Relaxed structures: Cr3Pd

In Cr3Pd, a fraction x of the Cr atoms was replaced by V. Every composition used one cell of 8 atoms with 6 of these sites, and the atoms and the lattice relaxed.

Cr3Pd (Pm-3n), relaxed in PBEsol (our DFT code):
{"group": "Pm-3n", "cell": {"a": 4.597}, "sites": [["Cr", "6c", 0, 0.5, 0.25], ["Pd", "2a", 0, 0, 0]]}

Cr3Pd (Pm-3n), relaxed in SOGGA (VASP):
{"group": "Pm-3n", "cell": {"a": 4.584}, "sites": [["Cr", "6c", 0, 0.5, 0.25], ["Pd", "2a", 0, 0, 0]]}

VCr2Pd (Ama2), spin-polarized, relaxed in r2SCAN (our DFT code) (doubtful):
{"group": "Ama2", "cell": {"a": 4.732, "b": 6.741, "c": 6.751}, "sites": [["Cr", "4a", 0, 0, 0.9991], ["Cr", "4b", 0.25, 0.3768, 0.1246], ["Pd", "4b", 0.25, 0.2456, 0.7521], ["V", "4b", 0.25, 0.1269, 0.3742]]}

V2CrPd (Ama2), spin-polarized, relaxed in SOGGA (VASP) (doubtful):
{"group": "Ama2", "cell": {"a": 4.71, "b": 6.624, "c": 6.658}, "sites": [["Cr", "4b", 0.25, 0.3745, 0.3724], ["Pd", "4b", 0.25, 0.2513, 0.7507], ["V", "4a", 0, 0, 0.5044], ["V", "4b", 0.25, 0.1267, 0.1224]]}

V2CrPd (Ama2), spin-polarized, relaxed in r2SCAN (our DFT code) (doubtful):
{"group": "Ama2", "cell": {"a": 4.798, "b": 6.763, "c": 6.821}, "sites": [["Cr", "4b", 0.25, 0.3722, 0.3717], ["Pd", "4b", 0.25, 0.2488, 0.7515], ["V", "4a", 0, 0, 0.5025], ["V", "4b", 0.25, 0.1253, 0.1243]]}

V5CrPd2 (P-4m2), spin-polarized, relaxed in r2SCAN (our DFT code) (doubtful):
{"group": "P-4m2", "cell": {"a": 4.789, "c": 4.805}, "sites": [["Cr", "1b", 0.5, 0.5, 0], ["Pd", "2g", 0, 0.5, 0.2497], ["V", "1c", 0.5, 0.5, 0.5], ["V", "4j", 0, 0.2444, 0.7519]]}

V3Pd (Pm-3n), relaxed in PBEsol (our DFT code):
{"group": "Pm-3n", "cell": {"a": 4.75}, "sites": [["Pd", "2a", 0, 0, 0], ["V", "6c", 0, 0.5, 0.25]]}

V3Pd (Pm-3n), relaxed in SOGGA (VASP):
{"group": "Pm-3n", "cell": {"a": 4.741}, "sites": [["Pd", "2a", 0, 0, 0], ["V", "6c", 0, 0.5, 0.25]]}

V3Pd (Pm-3n), relaxed in HSE06 (our DFT code):
{"group": "Pm-3n", "cell": {"a": 4.758}, "sites": [["Pd", "2a", 0, 0, 0], ["V", "6c", 0, 0.5, 0.25]]}
